Relaxed structures from a DFT study of Ni on B's site in BN (F-43m); neutral

They can include metastable forms, forms that only their symmetry keeps from distorting, and reference structures, such as a clean host or a free molecule. Many lattices were held, and may come from another functional.

A supercell with the defect (31 B, 32 N and 1 Ni atoms, net moment 3 μB), relaxed in r2SCAN:
64
Lattice="0 7.2267 0 -7.2267 0 0 0 0 7.2267" pbc="T T T"
B -3.613 0 0
Ni 0 0 0
B -5.393 1.833 0.015
B -3.613 3.613 0
B 0 3.613 0
B -1.833 5.393 0.015
N -2.711 0.902 0.902
N -4.497 2.729 0.906
N -0.902 2.711 0.902
N -6.324 4.515 0.902
N -2.729 4.497 0.906
N -4.515 6.324 0.902
N -6.198 1.029 1.029
N -1.029 6.198 1.029
B -5.393 0.015 1.833
B -7.212 1.833 1.833
B -3.608 1.81 1.81
B -5.417 3.619 1.81
B -1.81 3.608 1.81
B -3.619 5.417 1.81
B -0.015 5.393 1.833
B -1.833 7.212 1.833
N -4.497 0.906 2.729
N -0.902 0.902 2.711
N -6.321 2.729 2.729
N -2.71 2.71 2.71
N -4.517 4.517 2.71
N -0.906 4.497 2.729
N -6.324 6.324 2.711
N -2.729 6.321 2.729
B -3.613 0 3.613
B 0 0 3.613
B -5.417 1.81 3.619
B -1.81 1.81 3.608
B -3.613 3.613 3.613
B 0 3.613 3.613
B -5.417 5.417 3.608
B -1.81 5.417 3.619
N -6.324 0.902 4.515
N -2.729 0.906 4.498
N -4.517 2.71 4.517
N -0.906 2.729 4.498
N -6.321 4.498 4.498
N -2.71 4.517 4.517
N -4.497 6.321 4.498
N -0.902 6.324 4.515
B -1.833 0.015 5.393
B -3.619 1.81 5.417
B -0.015 1.833 5.393
B -5.417 3.608 5.417
B -1.81 3.619 5.417
B -7.212 5.393 5.393
B -3.608 5.417 5.417
B -5.393 7.212 5.393
N -1.029 1.029 6.198
N -6.198 6.198 6.198
N -4.515 0.902 6.324
N -6.324 2.711 6.324
N -2.729 2.729 6.321
N -4.497 4.498 6.321
N -0.902 4.515 6.324
N -2.711 6.324 6.324
B -1.833 1.833 7.212
B -5.393 5.393 7.212

A supercell with the defect (107 B, 108 N and 1 Ni atoms, net moment 3 μB), relaxed in r2SCAN:
216
Lattice="0 10.84 0 -10.84 0 0 0 0 10.84" pbc="T T T"
B -7.224 0 0
B -3.616 0 0
Ni 0.001 0.001 -0.001
B -9.002 1.838 0.016
B -5.42 1.809 0
B -7.214 3.626 0.002
B 0 3.616 0
B -9.031 5.42 0
B -5.42 5.42 0
B -1.809 5.42 0
B -3.625 7.215 0.002
B 0 7.224 0
B -5.42 9.031 0
B -1.838 9.003 0.016
N -6.321 0.905 0.905
N -2.714 0.902 0.903
N -8.102 2.738 0.908
N -4.519 2.713 0.905
N -0.903 2.714 0.903
N -9.935 4.519 0.905
N -6.317 4.523 0.905
N -2.713 4.519 0.905
N -8.127 6.321 0.905
N -4.523 6.317 0.905
N -0.905 6.321 0.905
N -9.938 8.126 0.903
N -6.321 8.127 0.905
N -2.738 8.102 0.908
N -8.126 9.937 0.903
N -4.519 9.935 0.905
N -9.808 1.032 1.032
N -1.031 9.809 1.031
B -9.002 0.015 1.838
B -5.42 0 1.809
B -10.825 1.838 1.838
B -7.214 1.814 1.814
B -3.615 1.807 1.807
B -9.026 3.626 1.814
B -5.418 3.616 1.809
B -1.807 3.615 1.807
B -7.224 5.422 1.809
B -3.616 5.418 1.809
B 0 5.42 1.809
B -9.033 7.225 1.807
B -5.422 7.224 1.809
B -1.814 7.214 1.814
B -7.225 9.033 1.807
B -3.626 9.026 1.814
B -0.016 9.003 1.838
B -1.838 10.824 1.838
N -8.102 0.908 2.738
N -4.519 0.904 2.713
N -0.903 0.902 2.714
N -9.932 2.738 2.738
N -6.318 2.715 2.715
N -2.71 2.71 2.71
N -8.125 4.522 2.715
N -4.517 4.517 2.712
N -0.905 4.519 2.713
N -9.936 6.321 2.713
N -6.323 6.323 2.712
N -2.715 6.318 2.715
N -8.13 8.13 2.71
N -4.522 8.125 2.715
N -0.908 8.102 2.738
N -9.938 9.937 2.714
N -6.321 9.936 2.713
N -2.738 9.932 2.738
B -7.215 0.002 3.625
B 0 0 3.616
B -9.026 1.814 3.626
B -5.418 1.809 3.616
B -1.807 1.807 3.615
B -10.838 3.626 3.625
B -7.223 3.617 3.617
B -3.614 3.614 3.614
B -9.031 5.422 3.616
B -5.42 5.42 3.614
B -1.809 5.418 3.616
B -7.226 7.226 3.614
B -3.616 7.224 3.616
B -0.002 7.215 3.625
B -9.033 9.033 3.615
B -5.422 9.031 3.616
B -1.814 9.026 3.626
B -3.625 10.838 3.625
N -9.935 0.905 4.519
N -6.317 0.905 4.523
N -2.713 0.904 4.519
N -8.125 2.715 4.523
N -4.517 2.712 4.517
N -0.905 2.713 4.519
N -9.935 4.523 4.523
N -6.322 4.518 4.518
N -2.712 4.517 4.517
N -8.128 6.323 4.517
N -4.518 6.322 4.518
N -0.905 6.317 4.523
N -9.936 8.127 4.519
N -6.323 8.128 4.517
N -2.715 8.125 4.522
N -8.127 9.935 4.519
N -4.523 9.935 4.523
N -0.905 9.935 4.519
B -9.031 0 5.42
B -5.42 0 5.42
B -1.809 0 5.42
B -7.224 1.809 5.422
B -3.616 1.809 5.418
B 0 1.809 5.42
B -9.031 3.616 5.422
B -5.42 3.615 5.42
B -1.809 3.616 5.418
B -7.225 5.42 5.42
B -3.614 5.42 5.42
B 0 5.42 5.42
B -9.031 7.224 5.418
B -5.42 7.226 5.42
B -1.809 7.224 5.422
B -7.224 9.031 5.418
B -3.616 9.031 5.422
B 0 9.031 5.42
N -8.127 0.904 6.321
N -4.523 0.905 6.317
N -0.905 0.905 6.321
N -9.936 2.713 6.321
N -6.323 2.712 6.323
N -2.715 2.715 6.318
N -8.128 4.517 6.323
N -4.518 4.518 6.322
N -0.905 4.523 6.317
N -9.935 6.317 6.317
N -6.322 6.322 6.322
N -2.712 6.323 6.323
N -8.125 8.125 6.318
N -4.517 8.128 6.323
N -0.905 8.127 6.321
N -9.935 9.935 6.321
N -6.317 9.935 6.317
N -2.713 9.936 6.321
B -3.625 0.002 7.215
B 0 0 7.224
B -9.033 1.808 7.225
B -5.422 1.809 7.224
B -1.814 1.814 7.214
B -7.226 3.614 7.226
B -3.617 3.617 7.223
B -0.002 3.626 7.214
B -9.031 5.418 7.224
B -5.42 5.42 7.225
B -1.809 5.422 7.224
B -10.838 7.215 7.215
B -7.223 7.224 7.223
B -3.614 7.226 7.226
B -9.026 9.026 7.214
B -5.418 9.031 7.224
B -1.807 9.033 7.225
B -7.214 10.838 7.214
N -9.938 0.902 8.126
N -6.321 0.904 8.127
N -2.738 0.908 8.102
N -8.13 2.71 8.13
N -4.523 2.715 8.125
N -0.908 2.738 8.102
N -9.936 4.519 8.127
N -6.323 4.517 8.128
N -2.715 4.522 8.125
N -8.125 6.317 8.125
N -4.517 6.323 8.128
N -0.905 6.321 8.127
N -9.932 8.102 8.102
N -6.318 8.125 8.125
N -2.71 8.13 8.13
N -8.102 9.932 8.102
N -4.519 9.935 8.127
N -0.903 9.937 8.126
B -5.42 0 9.031
B -1.838 0.015 9.002
B -7.225 1.808 9.033
B -3.626 1.814 9.026
B -0.016 1.838 9.002
B -9.033 3.615 9.033
B -5.422 3.616 9.031
B -1.814 3.626 9.026
B -7.224 5.418 9.031
B -3.616 5.422 9.031
B 0 5.42 9.031
B -9.026 7.214 9.026
B -5.418 7.224 9.031
B -1.807 7.225 9.033
B -10.825 9.002 9.002
B -7.214 9.026 9.026
B -3.615 9.033 9.033
B -9.002 10.824 9.002
N -1.033 1.032 9.808
N -9.808 9.807 9.808
N -8.126 0.902 9.938
N -4.519 0.905 9.935
N -9.938 2.714 9.938
N -6.321 2.713 9.936
N -2.738 2.738 9.932
N -8.127 4.519 9.936
N -4.523 4.523 9.935
N -0.905 4.519 9.935
N -9.935 6.321 9.935
N -6.317 6.317 9.935
N -2.713 6.321 9.936
N -8.102 8.102 9.932
N -4.519 8.127 9.936
N -0.903 8.126 9.938
N -6.321 9.935 9.935
N -2.714 9.937 9.938
B -1.838 1.838 10.825
B -3.625 3.626 10.838
B -7.215 7.215 10.838
B -9.002 9.002 10.825

A supercell with the defect (31 B, 32 N and 1 Ni atoms, net moment 3 μB), relaxed in HSE06 with r2SCAN's correction to the forces for the k-mesh:
64
Lattice="0 7.1949 0 -7.1949 0 0 0 0 7.1949" pbc="T T T"
Ni 0 0 0
B -5.367 1.828 0.013
B -1.826 5.369 0.014
N -2.7 0.898 0.899
N -4.479 2.716 0.903
N -0.899 2.698 0.899
N -6.297 4.495 0.899
N -2.719 4.476 0.903
N -4.497 6.295 0.899
N -6.172 1.023 1.024
N -1.026 6.169 1.026
B -5.367 0.015 1.826
B -7.179 1.828 1.826
B -3.591 1.803 1.801
B -5.392 3.604 1.801
B -1.801 3.593 1.801
B -3.602 5.394 1.801
B -0.014 5.369 1.826
B -1.826 7.181 1.826
N -4.479 0.901 2.718
N -0.899 0.898 2.7
N -6.294 2.716 2.718
N -2.699 2.697 2.699
N -4.498 4.496 2.699
N -0.903 4.476 2.719
N -6.297 6.295 2.7
N -2.719 6.292 2.719
B -7.194 0.001 3.596
B -3.597 0.001 3.597
B -5.392 1.803 3.601
B -1.801 1.803 3.591
B -7.193 3.598 3.597
B -3.596 3.598 3.596
B -5.392 5.394 3.591
B -1.801 5.394 3.602
N -6.297 0.898 4.496
N -2.718 0.901 4.479
N -4.498 2.697 4.498
N -0.903 2.716 4.479
N -6.294 4.477 4.479
N -2.699 4.496 4.498
N -4.479 6.292 4.479
N -0.899 6.295 4.497
B -1.826 0.015 5.367
B -3.601 1.803 5.392
B -0.013 1.828 5.367
B -5.392 3.593 5.392
B -1.801 3.604 5.392
B -7.179 5.369 5.367
B -3.591 5.394 5.392
B -5.367 7.182 5.367
N -1.024 1.023 6.172
N -6.172 6.171 6.172
N -4.496 0.898 6.297
N -6.297 2.699 6.297
N -2.718 2.716 6.294
N -4.479 4.477 6.294
N -0.9 4.495 6.297
N -2.7 6.295 6.297
B -3.596 0.001 7.194
B -1.826 1.828 7.179
B -7.194 3.598 7.194
B -3.597 3.598 7.193
B -5.367 5.369 7.179

A supercell with the defect (31 B, 32 N and 1 Ni atoms, net moment 3 μB), relaxed in PBEsol with r2SCAN's correction to the forces for the k-mesh:
64
Lattice="0 7.2134 0 -7.2134 0 0 0 0 7.2134" pbc="T T T"
Ni 0 0 0
B -5.384 1.83 0.011
B -3.606 3.608 -0.001
B -1.828 5.385 0.01
N -2.708 0.9 0.902
N -4.491 2.723 0.906
N -0.902 2.706 0.902
N -6.313 4.506 0.902
N -2.725 4.489 0.906
N -4.508 6.311 0.902
N -6.187 1.026 1.028
N -1.029 6.185 1.029
B -5.384 0.013 1.828
B -7.201 1.83 1.828
B -3.601 1.807 1.805
B -5.406 3.613 1.805
B -1.805 3.603 1.805
B -3.61 5.408 1.805
B -0.01 5.385 1.828
B -1.828 7.203 1.828
N -4.49 0.904 2.725
N -0.902 0.9 2.708
N -6.31 2.723 2.725
N -2.706 2.704 2.706
N -4.509 4.507 2.706
N -0.906 4.489 2.725
N -6.313 6.311 2.708
N -2.725 6.308 2.725
B -7.212 0.001 3.606
B -3.606 0.001 3.606
B -5.406 1.807 3.611
B -1.805 1.807 3.601
B -3.606 3.608 3.606
B 0.001 3.608 3.606
B -5.406 5.408 3.601
B -1.805 5.408 3.61
N -6.314 0.9 4.508
N -2.725 0.904 4.49
N -4.509 2.704 4.509
N -0.906 2.723 4.491
N -6.31 4.488 4.49
N -2.706 4.507 4.509
N -4.491 6.308 4.491
N -0.902 6.311 4.508
B -1.828 0.013 5.384
B -3.611 1.807 5.406
B -0.011 1.83 5.384
B -5.406 3.603 5.406
B -1.805 3.613 5.406
B -7.201 5.386 5.384
B -3.601 5.408 5.406
B -5.384 7.203 5.384
N -1.028 1.026 6.187
N -6.187 6.185 6.187
N -4.508 0.9 6.314
N -6.314 2.706 6.314
N -2.725 2.723 6.31
N -4.49 4.488 6.31
N -0.902 4.506 6.313
N -2.708 6.311 6.313
B -3.606 0.001 7.212
B -1.828 1.83 7.201
B -7.212 3.608 7.212
B -5.384 5.386 7.201
